Relaxed structures: LaCr2Si2

A uniaxial stress strained LaCr2Si2 along [110]. Positive strain is tensile. The atoms and the rest of the lattice relaxed, so that the only stress is the imposed one.

LaCr2Si2 (I4/mmm), spin-polarized, relaxed in PBEsol (VASP):
{"group": "I4/mmm", "cell": {"a": 4.015, "c": 10.681}, "sites": [["Cr", "4d", 0, 0.5, 0.25], ["La", "2a", 0, 0, 0], ["Si", "4e", 0, 0, 0.38]]}

LaCr2Si2 (I4/mmm), spin-polarized, relaxed in r2SCAN (VASP):
{"group": "I4/mmm", "cell": {"a": 4.17, "c": 10.764}, "sites": [["Cr", "4d", 0, 0.5, 0.25], ["La", "2a", 0, 0, 0], ["Si", "4e", 0, 0, 0.3852]]}

LaCr2Si2 (I4/mmm), -1.6% uniaxial strain along [110], spin-polarized, relaxed in PBEsol (VASP):
{"group": "Fmmm", "cell": {"a": 5.591, "b": 5.691, "c": 10.735}, "sites": [["Cr", "8f", 0.25, 0.25, 0.25], ["La", "4a", 0, 0, 0], ["Si", "8i", 0, 0, 0.38]]}

LaCr2Si2 (I4/mmm), -1.6% uniaxial strain along [110], spin-polarized, relaxed in r2SCAN (VASP):
{"group": "Fmmm", "cell": {"a": 5.803, "b": 5.908, "c": 10.813}, "sites": [["Cr", "8f", 0.25, 0.25, 0.25], ["La", "4a", 0, 0, 0], ["Si", "8i", 0, 0, 0.3854]]}

LaCr2Si2 (I4/mmm), -0.8% uniaxial strain along [110], spin-polarized, relaxed in PBEsol (VASP):
{"group": "Fmmm", "cell": {"a": 5.637, "b": 5.686, "c": 10.703}, "sites": [["Cr", "8f", 0.25, 0.25, 0.25], ["La", "4a", 0, 0, 0], ["Si", "8i", 0, 0, 0.38]]}

LaCr2Si2 (I4/mmm), -0.8% uniaxial strain along [110], spin-polarized, relaxed in r2SCAN (VASP):
{"group": "Fmmm", "cell": {"a": 5.85, "b": 5.902, "c": 10.788}, "sites": [["Cr", "8f", 0.25, 0.25, 0.25], ["La", "4a", 0, 0, 0], ["Si", "8i", 0, 0, 0.3853]]}

LaCr2Si2 (I4/mmm), +0.8% uniaxial strain along [110], spin-polarized, relaxed in PBEsol (VASP):
{"group": "Fmmm", "cell": {"a": 5.678, "b": 5.728, "c": 10.642}, "sites": [["Cr", "8f", 0.25, 0.25, 0.25], ["La", "4a", 0, 0, 0], ["Si", "8i", 0, 0, 0.3799]]}

LaCr2Si2 (I4/mmm), +0.8% uniaxial strain along [110], spin-polarized, relaxed in r2SCAN (VASP):
{"group": "Fmmm", "cell": {"a": 5.891, "b": 5.944, "c": 10.74}, "sites": [["Cr", "8f", 0.25, 0.25, 0.25], ["La", "4a", 0, 0, 0], ["Si", "8i", 0, 0, 0.3851]]}

LaCr2Si2 (I4/mmm), +1.6% uniaxial strain along [110], spin-polarized, relaxed in PBEsol (VASP):
{"group": "Fmmm", "cell": {"a": 5.673, "b": 5.773, "c": 10.614}, "sites": [["Cr", "8f", 0.25, 0.25, 0.25], ["La", "4a", 0, 0, 0], ["Si", "8i", 0, 0, 0.3797]]}

LaCr2Si2 (I4/mmm), +1.6% uniaxial strain along [110], spin-polarized, relaxed in r2SCAN (VASP):
{"group": "Fmmm", "cell": {"a": 5.886, "b": 5.991, "c": 10.716}, "sites": [["Cr", "8f", 0.25, 0.25, 0.25], ["La", "4a", 0, 0, 0], ["Si", "8i", 0, 0, 0.3849]]}

LaCr2Si2 (I4/mmm), +1.6% uniaxial strain along [110], other dimensions held, spin-polarized, relaxed in PBEsol (VASP):
{"group": "Fmmm", "cell": {"a": 5.682, "b": 5.773, "c": 10.673}, "sites": [["Cr", "8f", 0.25, 0.25, 0.25], ["La", "4a", 0, 0, 0], ["Si", "8i", 0, 0, 0.3797]]}

LaCr2Si2 (I4/mmm), +1.6% uniaxial strain along [110], other dimensions held, spin-polarized, relaxed in r2SCAN (VASP):
{"group": "Fmmm", "cell": {"a": 5.897, "b": 5.991, "c": 10.764}, "sites": [["Cr", "8f", 0.25, 0.25, 0.25], ["La", "4a", 0, 0, 0], ["Si", "8i", 0, 0, 0.3851]]}
